Orthorhombic Ba2IrCuCd4 from first principles

Ba2IrCuCd4 was derived from Ba2IrCuAl4 (Amm2) by replacing Al by Cd.

r2SCAN: meta-GGA DFT (VASP), gave the structure
PBEsol: plane-wave DFT (GPAW), relaxed for itself
PET-MAD-S 1.6: machine-learned potential, relaxed for itself

Computing times, on virtual CPUs of a shared AMD EPYC server
Method | k-points | One run
r2SCAN (VASP) | 5×9×9 | not given
r2SCAN (GPAW) | 5×9×9 | 10 min on 8 CPUs
PBEsol (GPAW) | 5×9×9 | 3.6 min on 8 CPUs
PET-MAD-S 1.6 | n/a | under 1 s on 1 CPU
One run is the wall time to compute the 8-atom cell from scratch, at fixed geometry with those k-points, plus any analysis of its bands, orbitals and charges, which differs between methods.

The density of states is a broadened average over interpolated bands, and can be 20% or more from the value at the Fermi level itself. The k-mesh alone can make changes of about 3% in the density of states, so its trend here is hardly resolved.

The crystal is orthorhombic (Amm2). Its primitive cell in POSCAR format:
Ba2IrCuCd4
1.0
0 0 8.138
-2.2391 -5.6835 0
2.2391 -5.6835 0
Cd Cu Ba Ir
4 1 2 1
Direct
0.1921 0.7096 0.7096
0.8079 0.7096 0.7096
0.3088 0.377 0.377
0.6912 0.377 0.377
0.5 0.8169 0.8169
0 0.9923 0.9923
0.5 0.0954 0.0954
0 0.2657 0.2657

Property | Method and value
Formation energy (eV/atom) | r2SCAN gives −0.234, PBEsol gives −0.169, PET-MAD-S 1.6 gives −0.237
Volume per atom (Å³) | r2SCAN gives 25.89, PBEsol gives 24.78, PET-MAD-S 1.6 gives 25.60
Bulk modulus (GPa) | PET-MAD-S 1.6 gives 38
Density of states at E_F (states/eV per atom) | r2SCAN gives 0.50, PBEsol gives 0.51

It has no band gap in r2SCAN.

At 0 K, PET-MAD-S 1.6 finds no imaginary vibration in a supercell of 64 atoms.